Relaxed structures from a DFT study of Ga on Li's site in LiNbO3 (R3c)

They can include metastable forms and reference structures, such as a clean host or a free molecule. Learned potentials proposed many of the starting structures, and made any amorphous part.

A periodic cell (GaLi15Nb16O48, charge +2), relaxed in r2SCAN:
80
Lattice="-5.1376 -8.8986 0 -10.2753 0 0 -5.1376 -2.9662 -9.2559" pbc="T T T"
Li -12.809 -7.39 -9.247
Li -7.743 -7.393 -9.243
Li -10.268 -3.003 -9.249
Ga -5.137 -2.964 -9.169
Nb -17.881 -10.349 -8.561
Nb -12.911 -10.307 -8.56
Nb -15.435 -6.027 -8.556
Nb -10.271 -5.929 -8.532
O -9.398 -10.629 -7.771
O -14.772 -4.342 -7.771
O -6.646 -2.829 -7.772
O -14.519 -10.55 -7.651
O -12.159 -8.83 -7.672
O -9.275 -7.296 -7.671
O -11.959 -6.121 -7.675
O -6.825 -6.118 -7.68
O -9.593 -4.381 -7.67
O -11.84 -2.848 -7.672
O -17.286 -8.845 -7.645
O -14.431 -7.302 -7.647
Li -10.259 -8.914 -6.978
Li -12.857 -4.452 -6.976
Li -7.698 -4.431 -6.979
Li -15.411 -8.899 -6.844
Nb -12.828 -7.399 -6.21
Nb -7.724 -7.406 -6.211
Nb -10.273 -2.983 -6.21
Nb -5.138 -2.962 -6.175
O -16.088 -10.33 -5.361
O -10.975 -10.319 -5.362
O -13.836 -8.765 -5.362
O -8.715 -8.787 -5.368
O -16.317 -7.596 -5.356
O -13.53 -5.855 -5.365
O -6.122 -4.342 -5.358
O -13.728 -3.128 -5.354
O -8.586 -3.15 -5.359
O -11.16 -7.584 -5.331
O -8.399 -5.865 -5.338
O -11.269 -4.343 -5.34
Li -17.961 -10.356 -4.63
Li -12.87 -10.373 -4.631
Li -15.399 -5.958 -4.629
Li -10.273 -5.929 -4.638
Nb -15.408 -8.895 -3.92
Nb -10.288 -8.883 -3.92
Nb -7.706 -4.466 -3.923
Nb -12.823 -4.437 -3.921
O -6.818 -9.086 -3.059
O -14.73 -7.349 -3.054
O -9.275 -1.363 -3.054
O -11.947 -9.074 -3.026
O -9.592 -7.354 -3.024
O -11.848 -5.81 -3.024
O -6.723 -5.809 -3.017
O -9.385 -4.634 -3.027
O -4.24 -4.633 -3.038
O -12.155 -2.914 -3.022
O -7.024 -2.909 -3.037
O -4.145 -1.358 -3.037
Li -12.869 -7.427 -2.325
Li -7.678 -7.436 -2.325
Li -5.135 -2.964 -2.305
Li -10.268 -2.939 -2.332
Nb -10.275 -5.927 -1.649
Nb -5.096 -5.894 -1.634
Nb -7.698 -1.535 -1.635
Nb -2.618 -1.461 -1.636
O -13.645 -8.871 -0.725
O -8.388 -8.825 -0.735
O -6.041 -7.38 -0.727
O -11.281 -7.308 -0.741
O -13.729 -6.116 -0.726
O -8.585 -6.113 -0.732
O -10.963 -4.373 -0.738
O -5.811 -4.401 -0.725
O -8.711 -2.85 -0.732
O -3.56 -2.828 -0.727
O -6.048 -1.663 -0.72
O -11.138 -1.542 -0.722

A periodic cell (GaLi15Nb16O48, charge +1, atomic moments summing to 0.9 μB), relaxed in r2SCAN:
80
Lattice="-5.1376 -8.8986 0 -10.2753 0 0 -5.1376 -2.9662 -9.2559" pbc="T T T"
Li -7.732 -7.404 -9.24
Ga -5.13 -2.974 -9.16
Nb -17.868 -10.377 -8.588
Nb -12.913 -10.302 -8.562
Nb -15.42 -6.062 -8.616
Nb -10.272 -5.924 -8.531
O -9.414 -10.61 -7.758
O -6.664 -2.826 -7.769
O -14.523 -10.55 -7.652
O -12.152 -8.831 -7.665
O -9.282 -7.298 -7.678
O -11.957 -6.116 -7.672
O -6.823 -6.102 -7.655
O -9.582 -4.385 -7.665
O -14.798 -4.324 -7.744
O -11.836 -2.871 -7.664
O -17.315 -8.866 -7.617
O -14.417 -7.312 -7.649
Li -10.247 -8.918 -6.982
Li -12.881 -4.459 -7.001
Li -7.686 -4.427 -6.986
Li -15.419 -8.901 -6.851
Nb -7.69 -7.387 -6.257
Nb -12.839 -7.399 -6.213
Nb -10.277 -2.985 -6.212
Nb -5.112 -2.97 -6.197
O -16.087 -10.333 -5.358
O -10.983 -10.328 -5.36
O -13.835 -8.771 -5.36
O -16.303 -7.601 -5.357
O -13.535 -5.851 -5.367
O -8.584 -3.146 -5.367
O -8.721 -8.741 -5.332
O -11.173 -7.582 -5.333
O -8.413 -5.868 -5.329
O -11.26 -4.347 -5.331
O -6.114 -4.322 -5.336
O -13.714 -3.122 -5.345
Li -7.688 -10.332 -4.639
Li -15.397 -5.954 -4.632
Li -10.271 -5.942 -4.646
Li -7.732 -1.485 -4.632
Nb -10.271 -8.913 -3.967
Nb -7.701 -4.497 -3.961
Nb -15.409 -8.89 -3.917
Nb -12.818 -4.433 -3.918
O -6.82 -9.084 -3.059
O -9.285 -1.359 -3.055
O -11.954 -9.068 -3.018
O -14.722 -7.351 -3.05
O -9.619 -7.386 -2.991
O -11.856 -5.814 -3.032
O -6.715 -5.824 -3.023
O -9.39 -4.622 -3.02
O -4.237 -4.633 -3.034
O -12.144 -2.915 -3.015
O -7.059 -2.927 -2.997
O -4.14 -1.378 -3.04
Li -12.853 -7.425 -2.317
Li -7.691 -7.439 -2.337
Li -5.145 -2.974 -2.31
Li -10.253 -2.938 -2.32
Nb -10.236 -5.924 -1.701
Nb -7.657 -1.516 -1.678
Nb -5.104 -5.897 -1.632
Nb -2.624 -1.466 -1.633
O -13.653 -8.857 -0.708
O -8.395 -8.833 -0.733
O -6.046 -7.387 -0.723
O -11.302 -7.277 -0.708
O -13.747 -6.106 -0.719
O -8.564 -6.113 -0.734
O -10.982 -4.371 -0.721
O -5.818 -4.399 -0.725
O -8.718 -2.795 -0.696
O -3.554 -2.839 -0.724
O -6.023 -1.662 -0.718
O -11.149 -1.536 -0.724
Li -7.679 -4.402 -0.005
Li -5.136 -0.021 0

A periodic cell (GaLi37Nb38O114, charge +2), relaxed in r2SCAN:
190
Lattice="7.7065 10.3818 4.6279 12.8441 -1.4831 -4.6279 -5.1376 11.8649 -4.6279" pbc="T T T"
Ga 7.707 10.382 -9.187
O 8.352 8.999 -7.797
O 6.188 10.514 -7.798
O 8.581 11.63 -7.798
Li 5.143 8.913 -6.972
Li 10.263 8.894 -6.971
Li 7.719 13.337 -6.972
Nb 10.296 5.93 -6.226
Nb 2.558 10.366 -6.226
Nb 7.707 10.381 -6.207
Nb 10.268 14.849 -6.226
O 12.161 3.005 -5.363
O 9.282 4.574 -5.361
O 6.81 5.745 -5.367
O 11.96 5.751 -5.355
O 4.453 7.474 -5.374
O 9.587 7.481 -5.388
O 1.569 9.014 -5.356
O 6.719 9.007 -5.394
O 11.852 9.017 -5.374
O -0.909 10.214 -5.361
O 4.255 10.204 -5.386
O 9.391 10.214 -5.393
O 1.89 11.922 -5.362
O 7.011 11.924 -5.394
O 12.171 11.924 -5.368
O 4.139 13.476 -5.368
O 9.278 13.46 -5.388
O 11.949 14.65 -5.36
O 6.816 14.654 -5.372
O 9.592 16.381 -5.356
O 11.869 17.927 -5.362
Li 10.278 2.983 -4.632
Li 2.567 7.411 -4.622
Li 7.708 7.407 -4.629
Li 12.851 7.416 -4.622
Li 0.014 11.856 -4.632
Li 5.131 11.869 -4.629
Li 10.284 11.87 -4.629
Li 7.705 16.319 -4.622
Li 12.83 16.308 -4.632
Nb 10.198 0.069 -3.957
Nb -2.47 13.381 -3.957
Nb 15.393 17.695 -3.957
Nb 12.855 4.448 -3.915
Nb 7.714 4.45 -3.928
Nb -0.005 8.89 -3.915
Nb 5.126 8.895 -3.929
Nb 10.284 8.89 -3.929
Nb 2.567 13.342 -3.928
Nb 7.71 13.359 -3.929
Nb 12.841 13.352 -3.928
Nb 10.271 17.807 -3.915
O 5.818 1.538 -3.053
O 10.966 1.541 -3.062
O 3.557 3.085 -3.057
O 8.702 3.081 -3.058
O 13.852 3.077 -3.056
O 11.172 4.265 -3.055
O 3.251 5.987 -3.053
O 8.391 5.985 -3.056
O 6.13 7.537 -3.066
O 11.273 7.532 -3.056
O -1.692 8.712 -3.056
O 3.456 8.717 -3.056
O 8.601 8.716 -3.07
O 13.741 8.718 -3.054
O 0.679 10.439 -3.055
O 5.818 10.439 -3.069
O 10.959 10.438 -3.065
O 16.101 10.435 -3.056
O -1.577 11.98 -3.062
O 3.559 11.987 -3.056
O 8.702 11.988 -3.069
O 0.887 13.17 -3.058
O 6.032 13.168 -3.066
O 11.172 13.171 -3.057
O 16.31 13.165 -3.054
O 8.392 14.894 -3.055
O 13.533 14.892 -3.057
O 0.994 16.439 -3.053
O 6.13 16.438 -3.054
O 11.271 16.44 -3.054
O 3.463 17.623 -3.058
O 13.733 17.622 -3.063
O 10.961 19.355 -3.056
O 8.595 -0.163 -3.041
O 6.025 4.259 -3.048
O 13.534 5.984 -3.044
O 0.986 7.534 -3.044
O 13.85 11.985 -3.047
O -1.867 14.884 -3.04
O 3.247 14.899 -3.047
O 16.394 16.422 -3.04
O 8.601 17.625 -3.045
Li 7.693 1.495 -2.295
Li 0 5.935 -2.312
Li 5.139 5.936 -2.314
Li 10.279 5.933 -2.317
Li 15.412 5.929 -2.311
Li 2.57 10.379 -2.317
Li 7.708 10.381 -2.331
Li 12.842 10.38 -2.313
Li 0.019 14.837 -2.295
Li 5.142 14.828 -2.314
Li 10.275 14.832 -2.317
Li 15.411 14.812 -2.295
Li 7.711 19.279 -2.312
Nb 0.037 3.006 -1.655
Nb 17.93 7.427 -1.655
Nb 5.154 20.712 -1.655
Nb 5.145 2.983 -1.636
Nb 10.279 2.97 -1.613
Nb 2.568 7.412 -1.61
Nb 7.706 7.418 -1.621
Nb 12.849 7.416 -1.61
Nb 0.003 11.86 -1.613
Nb 5.141 11.864 -1.621
Nb 10.275 11.862 -1.621
Nb 15.397 11.862 -1.635
Nb 2.581 16.301 -1.635
Nb 7.704 16.317 -1.61
Nb 12.84 16.314 -1.613
O 4.113 1.572 -0.766
O 7.022 8.959 -0.757
O 17.297 8.964 -0.752
O 9.282 10.499 -0.757
O 6.818 11.687 -0.756
O 17.133 11.676 -0.764
O 1.874 17.899 -0.766
O 4.141 19.395 -0.751
O 1.759 0.023 -0.746
O 1.683 2.787 -0.749
O 6.797 2.784 -0.736
O 4.45 4.494 -0.733
O 9.587 4.509 -0.739
O 1.569 6.05 -0.74
O 6.707 6.056 -0.744
O 11.853 6.054 -0.739
O 4.242 7.234 -0.733
O 9.382 7.234 -0.744
O 14.527 7.233 -0.738
O 1.887 8.955 -0.739
O 12.166 8.956 -0.734
O 19.651 10.409 -0.747
O 4.143 10.505 -0.745
O 14.434 10.505 -0.733
O 1.681 11.691 -0.738
O 11.953 11.679 -0.743
O 4.462 13.41 -0.744
O 9.596 13.406 -0.745
O 14.743 13.393 -0.737
O 11.853 14.946 -0.738
O 1.581 14.969 -0.737
O 6.712 14.956 -0.734
O 4.236 16.146 -0.732
O 9.381 16.136 -0.737
O 7.025 17.863 -0.74
O 1.71 20.713 -0.746
Li 2.567 4.465 0.005
Li 7.697 4.452 -0.006
Li 5.142 8.902 -0.018
Li 10.272 8.9 -0.018
Li 15.402 8.889 0.005
Li 7.708 13.344 -0.018
Li 12.848 13.337 -0.007
Li 2.578 13.357 -0.007
Li 5.154 17.792 0.005
Nb 5.141 5.939 0.702
Nb 10.27 5.917 0.683
Nb 2.56 10.395 0.683
Nb 7.707 10.381 0.679
Nb 12.837 10.381 0.702
Nb 5.142 14.825 0.702
Nb 10.292 14.833 0.683
O 3.465 5.748 1.581
O 5.827 7.477 1.587
O 10.957 7.474 1.577
O 3.565 9.02 1.576
O 8.7 9.017 1.554
O 13.84 9.024 1.582
O 6.029 10.202 1.554
O 11.162 10.204 1.587
O 8.393 11.923 1.555
O 6.133 13.462 1.587
O 8.599 14.648 1.576
O 5.817 16.371 1.582
Li 7.716 7.433 2.273
Li 5.151 11.847 2.276
Li 10.257 11.862 2.275

A periodic cell (GaLi37Nb38O114, charge +1, atomic moments summing to 0.9 μB), relaxed in r2SCAN:
190
Lattice="7.7065 10.3818 4.6279 12.8441 -1.4831 -4.6279 -5.1376 11.8649 -4.6279" pbc="T T T"
Ga 7.711 10.37 -9.179
O 8.321 9.024 -7.763
O 6.178 10.521 -7.789
O 8.583 11.645 -7.778
Li 5.154 8.911 -6.983
Li 10.24 8.889 -6.991
Li 7.721 13.324 -6.972
Nb 10.297 5.925 -6.226
Nb 2.56 10.356 -6.229
Nb 7.716 10.362 -6.203
Nb 10.274 14.84 -6.231
O 12.16 3.008 -5.36
O 6.811 5.741 -5.352
O 11.965 5.75 -5.352
O 9.587 7.476 -5.383
O 1.581 9 -5.354
O 6.718 9.005 -5.37
O 11.857 9.008 -5.366
O -0.878 10.204 -5.36
O 4.255 10.2 -5.379
O 9.399 10.211 -5.379
O 1.887 11.911 -5.366
O 7.015 11.927 -5.399
O 12.168 11.911 -5.37
O 4.138 13.467 -5.364
O 9.283 13.459 -5.382
O 6.815 14.657 -5.365
O 11.947 14.651 -5.355
O 9.591 16.376 -5.359
O 11.868 17.919 -5.362
O 9.288 4.571 -5.347
O 4.443 7.475 -5.347
Li 10.287 2.989 -4.633
Li 2.566 7.404 -4.615
Li 7.71 7.4 -4.618
Li 12.851 7.413 -4.619
Li 0.025 11.846 -4.636
Li 5.139 11.861 -4.634
Li 10.29 11.87 -4.623
Li 7.706 16.316 -4.624
Li 12.827 16.312 -4.618
Nb 10.199 0.067 -3.958
Nb -2.479 13.368 -3.96
Nb 15.422 17.668 -3.99
Nb 7.714 4.446 -3.923
Nb 12.852 4.441 -3.917
Nb -0.003 8.889 -3.919
Nb 5.124 8.892 -3.926
Nb 10.286 8.885 -3.929
Nb 2.571 13.327 -3.929
Nb 7.712 13.349 -3.937
Nb 12.865 13.354 -3.936
Nb 10.271 17.796 -3.919
O 5.825 1.543 -3.054
O 10.966 1.545 -3.061
O 3.562 3.085 -3.059
O 8.696 3.076 -3.052
O 13.851 3.077 -3.054
O 6.131 7.534 -3.058
O -1.684 8.708 -3.051
O 8.604 8.712 -3.061
O 13.741 8.725 -3.052
O 5.823 10.437 -3.063
O 10.963 10.427 -3.06
O 16.112 10.435 -3.054
O -1.576 11.968 -3.063
O 3.56 11.973 -3.053
O 8.704 11.979 -3.068
O 0.887 13.157 -3.062
O 6.034 13.16 -3.066
O 11.181 13.157 -3.063
O 16.309 13.17 -3.053
O 8.401 14.881 -3.057
O 0.985 16.429 -3.06
O 6.141 16.417 -3.06
O 11.267 16.434 -3.055
O 10.959 19.35 -3.06
O 8.597 -0.163 -3.034
O 6.028 4.265 -3.041
O 11.169 4.268 -3.047
O 3.254 5.99 -3.048
O 8.39 5.98 -3.045
O 13.528 5.98 -3.039
O 0.995 7.529 -3.045
O 11.273 7.528 -3.05
O 3.457 8.721 -3.04
O 0.69 10.428 -3.048
O 13.854 11.973 -3.046
O -1.867 14.878 -3.037
O 3.249 14.873 -3.04
O 13.533 14.88 -3.041
O 16.397 16.404 -3.024
O 3.447 17.607 -3.048
O 8.599 17.624 -3.048
O 13.724 17.619 -3.035
Li 7.689 1.488 -2.286
Li 0.013 5.935 -2.321
Li 5.143 5.939 -2.312
Li 10.276 5.933 -2.317
Li 15.404 5.926 -2.316
Li 2.572 10.375 -2.315
Li 7.71 10.376 -2.323
Li 12.839 10.378 -2.32
Li 0.027 14.828 -2.288
Li 5.148 14.814 -2.321
Li 10.291 14.824 -2.32
Li 15.411 14.808 -2.285
Li 7.707 19.265 -2.316
Nb 0.048 3.008 -1.657
Nb 17.928 7.422 -1.654
Nb 2.596 16.308 -1.656
Nb 5.19 20.729 -1.673
Nb 5.148 2.973 -1.639
Nb 10.28 2.961 -1.615
Nb 2.568 7.412 -1.607
Nb 7.705 7.415 -1.616
Nb 12.858 7.417 -1.616
Nb -0.002 11.855 -1.616
Nb 5.146 11.86 -1.621
Nb 10.282 11.865 -1.627
Nb 15.398 11.86 -1.636
Nb 7.704 16.307 -1.616
Nb 12.866 16.352 -1.631
O 4.115 1.569 -0.769
O 7.022 8.957 -0.754
O 9.287 10.501 -0.755
O 6.822 11.69 -0.754
O 17.138 11.676 -0.77
O 1.857 17.887 -0.753
O 1.747 0.044 -0.733
O 1.689 2.803 -0.745
O 6.797 2.777 -0.734
O 4.454 4.49 -0.736
O 9.569 4.491 -0.738
O 1.572 6.049 -0.736
O 6.706 6.053 -0.743
O 11.856 6.072 -0.718
O 4.243 7.233 -0.73
O 9.379 7.229 -0.741
O 14.535 7.23 -0.744
O 1.883 8.95 -0.731
O 12.164 8.952 -0.724
O 17.292 8.959 -0.75
O 19.658 10.411 -0.741
O 4.146 10.498 -0.744
O 14.447 10.496 -0.732
O 1.681 11.687 -0.736
O 11.96 11.677 -0.745
O 4.464 13.409 -0.747
O 9.601 13.402 -0.748
O 14.743 13.395 -0.738
O 6.716 14.945 -0.736
O 1.564 14.96 -0.743
O 11.85 14.962 -0.744
O 4.24 16.147 -0.73
O 9.38 16.136 -0.738
O 7.029 17.849 -0.736
O 4.128 19.447 -0.679
O 1.695 20.711 -0.739
Li 7.691 4.445 -0.005
Li 2.573 4.472 0.003
Li 5.146 8.903 -0.023
Li 10.267 8.897 -0.025
Li 15.4 8.873 0.004
Li 7.724 13.338 -0.023
Li 12.843 13.348 -0.025
Li 2.576 13.365 -0.036
Li 5.162 17.802 -0.005
Nb 5.14 5.932 0.703
Nb 10.276 5.891 0.665
Nb 2.563 10.399 0.682
Nb 7.712 10.38 0.686
Nb 12.844 10.378 0.692
Nb 5.145 14.825 0.702
Nb 10.316 14.84 0.668
O 3.461 5.749 1.577
O 10.911 7.44 1.633
O 5.828 7.469 1.588
O 3.562 9.015 1.573
O 8.7 9.02 1.559
O 13.839 9.019 1.583
O 6.029 10.203 1.551
O 11.171 10.218 1.596
O 8.399 11.925 1.554
O 6.13 13.46 1.59
O 8.613 14.643 1.568
O 5.827 16.368 1.585
Li 7.731 7.42 2.275
Li 5.153 11.854 2.274
Li 10.271 11.866 2.275

A periodic cell (GaLi15Nb16O48, charge +2), relaxed in HSE06:
80
Lattice="-5.1376 -8.8986 0 -10.2753 0 0 -5.1376 -2.9662 -9.2559" pbc="T T T"
Ga -5.137 -2.963 -9.173
Nb -17.89 -10.352 -8.561
Nb -12.906 -10.315 -8.559
Nb -15.432 -6.017 -8.557
Nb -10.272 -5.929 -8.529
O -9.368 -10.655 -7.768
O -14.809 -4.358 -7.766
O -6.64 -2.79 -7.765
O -12.21 -8.853 -7.669
O -9.264 -7.238 -7.666
O -11.913 -6.158 -7.67
O -6.779 -6.153 -7.676
O -9.647 -4.403 -7.664
O -11.833 -2.792 -7.67
O -14.467 -10.589 -7.647
O -17.343 -8.872 -7.642
O -14.425 -7.238 -7.644
Li -10.261 -8.907 -6.998
Li -12.85 -4.453 -6.997
Li -7.702 -4.437 -6.999
Li -15.41 -8.899 -6.872
Nb -12.829 -7.399 -6.205
Nb -7.724 -7.406 -6.205
Nb -10.272 -2.981 -6.204
Nb -5.138 -2.963 -6.173
O -16.039 -10.347 -5.36
O -10.922 -10.34 -5.354
O -13.847 -8.715 -5.361
O -8.725 -8.728 -5.356
O -16.358 -7.63 -5.353
O -13.474 -5.877 -5.354
O -6.133 -4.287 -5.351
O -11.206 -7.619 -5.319
O -8.347 -5.889 -5.327
O -11.277 -4.285 -5.328
O -13.773 -3.164 -5.345
O -8.633 -3.188 -5.346
Li -17.963 -10.353 -4.656
Li -12.87 -10.375 -4.656
Li -15.396 -5.956 -4.655
Li -10.273 -5.928 -4.661
Nb -15.409 -8.895 -3.917
Nb -10.289 -8.881 -3.91
Nb -7.705 -4.468 -3.912
Nb -12.821 -4.435 -3.912
O -6.777 -9.117 -3.058
O -14.776 -7.37 -3.053
O -9.269 -1.313 -3.053
O -11.906 -9.111 -3.017
O -9.647 -7.373 -3.013
O -11.835 -5.752 -3.014
O -6.711 -5.757 -3.01
O -9.34 -4.675 -3.016
O -4.197 -4.673 -3.027
O -12.205 -2.931 -3.013
O -7.079 -2.928 -3.024
O -4.132 -1.301 -3.025
Li -12.866 -7.427 -2.354
Li -7.678 -7.434 -2.354
Li -10.268 -2.939 -2.36
Li -5.133 -2.964 -2.33
Nb -10.276 -5.926 -1.638
Nb -5.086 -5.901 -1.633
Nb -7.71 -1.538 -1.633
Nb -2.616 -1.448 -1.633
O -13.636 -8.895 -0.718
O -8.348 -8.843 -0.737
O -6.029 -7.36 -0.719
O -11.297 -7.251 -0.732
O -8.627 -6.154 -0.723
O -13.765 -6.142 -0.726
O -10.906 -4.388 -0.731
O -5.756 -4.429 -0.722
O -8.716 -2.806 -0.735
O -3.564 -2.766 -0.724
O -6.101 -1.696 -0.714
O -11.163 -1.538 -0.713
Li -7.666 -4.426 -0.017
Li -2.603 -4.42 -0.014
Li -5.137 -0.038 -0.019

A periodic cell (GaLi15Nb16O48, charge +1, net moment 1 μB), relaxed in HSE06:
80
Lattice="-5.1376 -8.8986 0 -10.2753 0 0 -5.1376 -2.9662 -9.2559" pbc="T T T"
Ga -5.118 -2.965 -9.159
Nb -17.845 -10.364 -8.577
Nb -12.909 -10.309 -8.556
Nb -15.459 -6.059 -8.599
Nb -10.271 -5.925 -8.53
O -9.384 -10.652 -7.773
O -14.827 -4.341 -7.759
O -6.67 -2.787 -7.765
O -12.208 -8.849 -7.662
O -9.275 -7.239 -7.664
O -11.913 -6.152 -7.669
O -9.64 -4.406 -7.659
O -14.476 -10.585 -7.646
O -17.356 -8.872 -7.612
O -14.411 -7.234 -7.645
O -6.802 -6.141 -7.634
O -11.83 -2.818 -7.641
Li -10.242 -8.932 -7.004
Li -12.882 -4.459 -7.027
Li -7.689 -4.429 -7.013
Li -15.412 -8.893 -6.879
Nb -12.836 -7.394 -6.209
Nb -7.707 -7.394 -6.224
Nb -10.278 -2.982 -6.207
Nb -5.115 -2.974 -6.213
O -10.92 -10.352 -5.373
O -16.039 -10.347 -5.355
O -13.853 -8.713 -5.362
O -8.736 -8.714 -5.353
O -13.476 -5.874 -5.352
O -6.126 -4.281 -5.355
O -8.626 -3.176 -5.357
O -16.355 -7.631 -5.343
O -11.215 -7.617 -5.321
O -8.351 -5.887 -5.321
O -11.266 -4.288 -5.316
O -13.763 -3.167 -5.338
Li -12.854 -10.371 -4.668
Li -17.966 -10.339 -4.673
Li -15.395 -5.947 -4.653
Li -10.267 -5.941 -4.666
Nb -15.405 -8.892 -3.914
Nb -10.278 -8.901 -3.936
Nb -7.696 -4.466 -3.941
Nb -12.815 -4.431 -3.909
O -6.781 -9.114 -3.06
O -9.278 -1.317 -3.055
O -11.918 -9.119 -3.032
O -14.767 -7.369 -3.048
O -9.648 -7.43 -3.005
O -11.828 -5.756 -3.024
O -6.708 -5.754 -3.019
O -4.191 -4.675 -3.026
O -9.327 -4.645 -3.049
O -12.191 -2.935 -3.005
O -7.078 -2.916 -3.014
O -4.12 -1.325 -3.036
Li -7.687 -7.428 -2.367
Li -10.257 -2.944 -2.359
Li -12.831 -7.429 -2.338
Li -5.135 -2.972 -2.335
Nb -10.222 -5.914 -1.699
Nb -5.091 -5.902 -1.621
Nb -7.687 -1.535 -1.647
Nb -2.622 -1.448 -1.628
O -13.629 -8.893 -0.719
O -8.364 -8.845 -0.74
O -6.032 -7.358 -0.716
O -11.365 -7.266 -0.689
O -8.592 -6.156 -0.731
O -13.785 -6.123 -0.711
O -5.766 -4.42 -0.723
O -10.943 -4.333 -0.672
O -8.714 -2.786 -0.727
O -3.561 -2.771 -0.717
O -6.087 -1.69 -0.71
O -11.176 -1.527 -0.707
Li -7.673 -4.418 -0.02
Li -2.594 -4.426 0.001
Li -5.154 -0.012 -0.032

A periodic cell (GaLi15Nb16O48, charge +2), relaxed in DD-RSH-CAM:
80
Lattice="-5.1376 -8.8986 0 -10.2753 0 0 -5.1376 -2.9662 -9.2559" pbc="T T T"
Ga -5.136 -2.963 -9.175
Nb -17.892 -10.353 -8.556
Nb -12.904 -10.316 -8.555
Nb -15.431 -6.014 -8.553
Nb -10.272 -5.928 -8.529
O -9.357 -10.672 -7.773
O -14.83 -4.358 -7.771
O -6.631 -2.772 -7.771
O -12.232 -8.854 -7.669
O -9.256 -7.216 -7.663
O -11.898 -6.177 -7.666
O -6.767 -6.171 -7.676
O -9.67 -4.406 -7.661
O -11.823 -2.773 -7.67
O -14.448 -10.61 -7.641
O -17.372 -8.877 -7.637
O -14.415 -7.21 -7.638
Li -10.262 -8.905 -7.006
Li -12.848 -4.453 -7.005
Li -7.703 -4.438 -7.007
Li -15.41 -8.898 -6.876
Nb -12.829 -7.398 -6.203
Nb -7.725 -7.406 -6.202
Nb -10.272 -2.982 -6.203
Nb -5.138 -2.963 -6.182
O -16.017 -10.35 -5.36
O -10.899 -10.345 -5.351
O -13.855 -8.695 -5.361
O -8.734 -8.706 -5.352
O -16.371 -7.647 -5.353
O -11.22 -7.638 -5.317
O -13.451 -5.881 -5.349
O -8.324 -5.891 -5.325
O -11.286 -4.263 -5.326
O -6.141 -4.264 -5.348
O -13.789 -3.183 -5.343
O -8.648 -3.206 -5.342
Li -17.963 -10.351 -4.664
Li -12.871 -10.376 -4.664
Li -15.395 -5.957 -4.663
Li -10.273 -5.928 -4.672
Nb -15.409 -8.895 -3.92
Nb -10.292 -8.881 -3.907
Nb -7.704 -4.471 -3.908
Nb -12.819 -4.433 -3.909
O -6.766 -9.132 -3.058
O -14.794 -7.372 -3.054
O -9.262 -1.296 -3.055
O -11.895 -9.127 -3.014
O -9.674 -7.375 -3.012
O -11.823 -5.728 -3.012
O -6.702 -5.74 -3.008
O -9.325 -4.697 -3.015
O -4.181 -4.693 -3.024
O -12.224 -2.933 -3.01
O -7.105 -2.931 -3.022
O -4.122 -1.277 -3.022
Li -12.864 -7.425 -2.368
Li -7.681 -7.433 -2.367
Li -10.268 -2.94 -2.373
Li -5.133 -2.963 -2.336
Nb -10.275 -5.926 -1.636
Nb -5.084 -5.904 -1.626
Nb -7.713 -1.539 -1.626
Nb -2.616 -1.445 -1.627
O -13.623 -8.904 -0.712
O -8.332 -8.84 -0.738
O -6.027 -7.345 -0.712
O -11.308 -7.231 -0.731
O -13.771 -6.158 -0.729
O -8.638 -6.173 -0.722
O -10.884 -4.388 -0.729
O -5.734 -4.436 -0.716
O -8.728 -2.794 -0.737
O -3.569 -2.745 -0.719
O -6.117 -1.712 -0.71
O -11.178 -1.545 -0.707
Li -7.663 -4.425 -0.023
Li -2.605 -4.418 -0.02
Li -5.138 -0.041 -0.025

A periodic cell (GaLi15Nb16O48, charge +1, net moment 1 μB), relaxed in DD-RSH-CAM:
80
Lattice="-5.1376 -8.8986 0 -10.2753 0 0 -5.1376 -2.9662 -9.2559" pbc="T T T"
Ga -5.119 -2.964 -9.148
Nb -17.84 -10.357 -8.583
Nb -12.914 -10.312 -8.56
Nb -15.469 -6.063 -8.599
Nb -10.272 -5.927 -8.528
O -9.371 -10.675 -7.779
O -14.845 -4.345 -7.769
O -6.662 -2.768 -7.771
O -12.233 -8.856 -7.665
O -9.265 -7.218 -7.665
O -11.9 -6.17 -7.665
O -9.665 -4.41 -7.657
O -14.462 -10.603 -7.646
O -17.372 -8.875 -7.618
O -14.409 -7.208 -7.639
O -6.786 -6.153 -7.63
O -11.829 -2.793 -7.635
Li -10.243 -8.936 -7.015
Li -12.881 -4.457 -7.034
Li -7.69 -4.43 -7.018
Li -15.411 -8.893 -6.875
Nb -12.836 -7.394 -6.208
Nb -7.714 -7.4 -6.214
Nb -10.277 -2.982 -6.204
Nb -5.112 -2.975 -6.209
O -16.017 -10.35 -5.353
O -10.895 -10.355 -5.376
O -13.861 -8.694 -5.36
O -8.739 -8.705 -5.36
O -6.132 -4.264 -5.36
O -8.637 -3.192 -5.36
O -16.371 -7.648 -5.341
O -11.229 -7.635 -5.321
O -13.452 -5.88 -5.346
O -8.329 -5.895 -5.321
O -11.272 -4.267 -5.312
O -13.775 -3.186 -5.337
Li -12.853 -10.371 -4.672
Li -17.964 -10.34 -4.673
Li -15.393 -5.948 -4.654
Li -10.265 -5.938 -4.675
Nb -15.405 -8.894 -3.916
Nb -10.281 -8.898 -3.928
Nb -7.696 -4.457 -3.928
Nb -12.813 -4.432 -3.903
O -6.764 -9.127 -3.057
O -9.313 -4.646 -3.053
O -9.273 -1.299 -3.052
O -11.902 -9.135 -3.032
O -14.789 -7.378 -3.045
O -9.656 -7.429 -3.02
O -11.816 -5.735 -3.021
O -6.7 -5.734 -3.016
O -4.175 -4.693 -3.022
O -12.212 -2.936 -3.003
O -7.088 -2.917 -3.021
O -4.115 -1.303 -3.034
Li -7.685 -7.426 -2.375
Li -10.261 -2.944 -2.363
Li -12.827 -7.429 -2.341
Li -5.132 -2.971 -2.339
Nb -10.225 -5.915 -1.699
Nb -5.088 -5.906 -1.621
Nb -7.7 -1.537 -1.638
Nb -2.619 -1.441 -1.628
O -13.626 -8.908 -0.714
O -8.348 -8.847 -0.742
O -11.381 -7.273 -0.688
O -6.026 -7.349 -0.711
O -8.606 -6.171 -0.725
O -13.797 -6.136 -0.709
O -5.743 -4.427 -0.719
O -10.933 -4.315 -0.665
O -8.715 -2.778 -0.735
O -3.569 -2.745 -0.714
O -6.109 -1.706 -0.705
O -11.188 -1.52 -0.701
Li -7.67 -4.419 -0.024
Li -2.592 -4.42 -0.009
Li -5.159 -0.017 -0.039
